Crystal record: CoAlCl6 (C2)

The starting structure is a calculated one from the Open Quantum Materials Database.

Method
The geometry is from r2SCAN+rVV10 (our DFT code, 500 eV cutoff) under symmetry constraints. Single-point runs followed with G0W0@r2SCAN (VASP). Values from rVV10 (our DFT code) follow a separate relaxation.

Computing times, on virtual CPUs of a shared AMD EPYC server
Method | k-points | One run
r2SCAN+rVV10 (our DFT code) | 6×6×5 | 85 s on 1 CPU
r2SCAN+rVV10 (VASP) | 6×6×5 | not given
rVV10 (our DFT code) | 6×6×5 | 44 s on 1 CPU
r2SCAN+rVV10 (our DFT code, second run) | 6×6×5 | 2.2 min on 1 CPU
HLE17 (VASP) | 6×6×5 | not given
HISS (our DFT code) | 3×3×3 | 55 s on 1 CPU
HSE06 (VASP) | 3×3×3 | not given
G0W0@r2SCAN (VASP) | 4×4×4 | not given
evGW0@r2SCAN (VASP) | 4×4×4 | not given
One run is the wall time to compute the 8-atom cell from scratch, at fixed geometry with those k-points, plus any analysis of its bands, orbitals and charges, which differs between methods. Semilocal runs correct the energies, forces and stresses of HISS (our DFT code) and HSE06 (VASP) for a coarse k-mesh, and a single run's time leaves them out.

The G0W0@r2SCAN gap is rough, as its basis and k-mesh aren't fully converged. The properties listed below are for a state with no moment on Co.

Structure
The crystal is monoclinic (C2). Its primitive cell in fractional coordinates:
a, b, c = 5.821, 5.821, 6.027 Å; α, β, γ = 98.95°, 98.95°, 119.94°
Al 0.6668 0.3332 0
Cl 0.0528 0.3779 0.2275
Cl 0.6221 0.9472 0.7725
Cl 0.2528 0.234 0.775
Cl 0.766 0.7472 0.225
Cl 0.3975 0.0909 0.2258
Cl 0.9091 0.6025 0.7742
Co 0.0001 0.9999 0

Properties
Property | Method and value
Band gap (eV) | r2SCAN+rVV10 gives 1.89, G0W0@r2SCAN gives 3.89, rVV10 gives 1.21
Formation energy (eV/atom) | r2SCAN+rVV10 gives −1.406, rVV10 gives −1.291
Volume per atom (Å³) | r2SCAN+rVV10 gives 21.03, rVV10 gives 21.43
Bulk modulus (GPa) | rVV10 gives 27

In r2SCAN+rVV10 the gap is indirect; the valence edge is mainly Co d and Cl p; the conduction edge is mainly Co d and Cl p. The self-consistent evGW0@r2SCAN in the program VASP gives a band gap of 4.12 eV. PBEsol+DMFT in the program w2dynamics has no result, as it moved more charge than its fixed density allows.

Stability
At 0 K, rVV10 finds no imaginary vibration at the zone centre.